Relaxed structures: Y5ScAl4

One point defect at a time was put into Y5ScAl4: Y-on-Al antisite (site 2 of 2); Sc vacancy. The perfect cell has 40 atoms. Its lattice was held, and the atoms relaxed.

A neutral Y-on-Al antisite (site 2 of 2) in Y5ScAl4 (P4/mmm), 40-atom cell, relaxed in r2SCAN:
{"group": "I4mm", "cell": {"a": 7.239, "c": 37.518}, "sites": [["Al", "2a", 0, 0, 0.1046], ["Al", "2a", 0, 0, 0.2014], ["Al", "2a", 0, 0, 0.2986], ["Al", "2a", 0, 0, 0.607], ["Al", "2a", 0, 0, 0.7016], ["Al", "2a", 0, 0, 0.7959], ["Al", "2a", 0, 0, 0.8914], ["Al", "4b", 0, 0.5, 0.106], ["Al", "4b", 0, 0.5, 0.2016], ["Al", "4b", 0, 0.5, 0.2963], ["Al", "4b", 0, 0.5, 0.3945], ["Sc", "2a", 0, 0, 0.0036], ["Sc", "2a", 0, 0, 0.4968], ["Sc", "4b", 0, 0.5, 0.4996], ["Y", "2a", 0, 0, 0.403], ["Y", "8c", 0.2334, 0.2334, 0.9439], ["Y", "8c", 0.2467, 0.2467, 0.5588], ["Y", "8c", 0.2471, 0.2471, 0.8442], ["Y", "8c", 0.2486, 0.2486, 0.2491], ["Y", "8c", 0.249, 0.249, 0.154]]}

A neutral Y-on-Al antisite (site 2 of 2) in Y5ScAl4 (P4/mmm), 40-atom cell, relaxed in PBEsol:
{"group": "I4mm", "cell": {"a": 7.12, "c": 37.389}, "sites": [["Al", "2a", 0, 0, 0.1043], ["Al", "2a", 0, 0, 0.2018], ["Al", "2a", 0, 0, 0.2979], ["Al", "2a", 0, 0, 0.6071], ["Al", "2a", 0, 0, 0.7013], ["Al", "2a", 0, 0, 0.7968], ["Al", "2a", 0, 0, 0.8909], ["Al", "4b", 0, 0.5, 0.1058], ["Al", "4b", 0, 0.5, 0.2016], ["Al", "4b", 0, 0.5, 0.2966], ["Al", "4b", 0, 0.5, 0.3944], ["Sc", "2a", 0, 0, 0.0039], ["Sc", "2a", 0, 0, 0.4964], ["Sc", "4b", 0, 0.5, 0.4996], ["Y", "2a", 0, 0, 0.4035], ["Y", "8c", 0.2324, 0.2324, 0.944], ["Y", "8c", 0.2464, 0.2464, 0.5584], ["Y", "8c", 0.2484, 0.2484, 0.154], ["Y", "8c", 0.2489, 0.2489, 0.8445], ["Y", "8c", 0.2496, 0.2496, 0.2492]]}

A neutral Sc vacancy in Y5ScAl4 (P4/mmm), 40-atom cell, relaxed in r2SCAN (doubtful: the result may have an error that comes from the set-up or the analysis):
{"group": "I4/mmm", "cell": {"a": 7.239, "c": 37.518}, "sites": [["Al", "4e", 0, 0, 0.1007], ["Al", "4e", 0, 0, 0.2018], ["Al", "4e", 0, 0, 0.299], ["Al", "4e", 0, 0, 0.3953], ["Al", "8g", 0, 0.5, 0.1026], ["Al", "8g", 0, 0.5, 0.2012], ["Sc", "2a", 0, 0, 0], ["Sc", "4c", 0, 0.5, 0], ["Y", "8f", 0.25, 0.25, 0.25], ["Y", "16m", 0.2454, 0.2454, 0.4452], ["Y", "16m", 0.2481, 0.2481, 0.1527]]}

A neutral Sc vacancy in Y5ScAl4 (P4/mmm), 40-atom cell, relaxed in PBEsol (doubtful: the result may have an error that comes from the set-up or the analysis):
{"group": "I4/mmm", "cell": {"a": 7.12, "c": 37.389}, "sites": [["Al", "4e", 0, 0, 0.1012], ["Al", "4e", 0, 0, 0.2018], ["Al", "4e", 0, 0, 0.299], ["Al", "4e", 0, 0, 0.395], ["Al", "8g", 0, 0.5, 0.1029], ["Al", "8g", 0, 0.5, 0.2013], ["Sc", "2a", 0, 0, 0], ["Sc", "4c", 0, 0.5, 0], ["Y", "8f", 0.25, 0.25, 0.25], ["Y", "16m", 0.245, 0.245, 0.4449], ["Y", "16m", 0.2483, 0.2483, 0.1528]]}
